Crystal record: In4AlBAs6 (C222)

In4AlBAs6 was derived from In2GaAs3 (I-4m2) by replacing 50% of the Ga by Al in an ordered pattern, then replacing Ga by B.

Method
The geometry is from PBE (GPAW, 550 eV cutoff) under symmetry constraints. Single-point runs followed with LAK (VASP). Values from the machine-learned potential PET-OMAD-S follow a separate relaxation.

Computing times, on virtual CPUs of a shared server
Method | k-points | One run
PBE (GPAW) | 5×5×5 | 3.2 min on 8 CPUs
LAK (VASP) | 5×5×5 | not given
PET-OMAD-S | n/a | under 1 s on 1 CPU
One run is the wall time to compute the 12-atom cell from scratch, at fixed geometry with those k-points, plus any analysis of its bands, orbitals and charges, which differs between methods.

Properties
Method | Band gap (eV) | Formation energy (eV/atom) | Volume per atom (Å³) | Bulk modulus (GPa)
PBE | 0.00 | −0.127 | 25.28 | n/a
PET-OMAD-S | n/a | −0.096 | 24.39 | 64
LAK | 0.66 | n/a | n/a | n/a

It has no band gap in PBE. The tight-binding model GFN1-xTB has no result, as it failed a test of convergence.

Stability
At 0 K, PET-OMAD-S finds no imaginary vibration in a supercell of 48 atoms.

Structure
The crystal is orthorhombic (C222). Its primitive cell in extended XYZ format, in Å:
12
Lattice="-4.1331 4.1331 0 -4.1281 -4.1281 0 2.064 2.064 8.8915" pbc="T T T"
Al 0 0 0
B -4.131 0.002 0
As -2.114 4.179 4.446
As -2.019 -0.045 4.446
As -4.116 1.842 1.173
As -4.146 -1.837 1.173
As -3.906 2.052 7.718
As -0.228 2.082 7.718
In 0 0 6.116
In -4.131 0.002 6.031
In -2.067 2.067 2.861
In -2.064 -2.064 2.775

Al has 4 As at 2.57 Å; In has 4 As at 2.62 to 2.66 Å; B has 4 As at 2.18 Å.